Relaxed structures: Nb3Ge

In Nb3Ge, a fraction x of the Ge atoms was replaced by Ga. Every composition used one cell of 8 atoms with 2 of these sites, and the atoms and the lattice relaxed.

Nb3Ge (Pm-3n), relaxed in MS-PBEl (VASP):
{"group": "Pm-3n", "cell": {"a": 5.133}, "sites": [["Ge", "2a", 0, 0, 0], ["Nb", "6c", 0, 0.5, 0.25]]}

Nb6GaGe (Pm-3), relaxed in r2SCAN (VASP):
{"group": "Pm-3", "cell": {"a": 5.152}, "sites": [["Ga", "1a", 0, 0, 0], ["Ge", "1b", 0.5, 0.5, 0.5], ["Nb", "6f", 0, 0.5, 0.2537]]}

Nb6GaGe (Pm-3), relaxed in PBEsol (GPAW):
{"group": "Pm-3", "cell": {"a": 5.109}, "sites": [["Ga", "1a", 0, 0, 0], ["Ge", "1b", 0.5, 0.5, 0.5], ["Nb", "6f", 0, 0.5, 0.2539]]}

Nb6GaGe (Pm-3), relaxed in MS-PBEl (VASP):
{"group": "Pm-3", "cell": {"a": 5.143}, "sites": [["Ga", "1a", 0, 0, 0], ["Ge", "1b", 0.5, 0.5, 0.5], ["Nb", "6f", 0, 0.5, 0.2538]]}

Nb3Ga (Pm-3n), relaxed in MS-PBEl (VASP):
{"group": "Pm-3n", "cell": {"a": 5.152}, "sites": [["Ga", "2a", 0, 0, 0], ["Nb", "6c", 0, 0.5, 0.25]]}
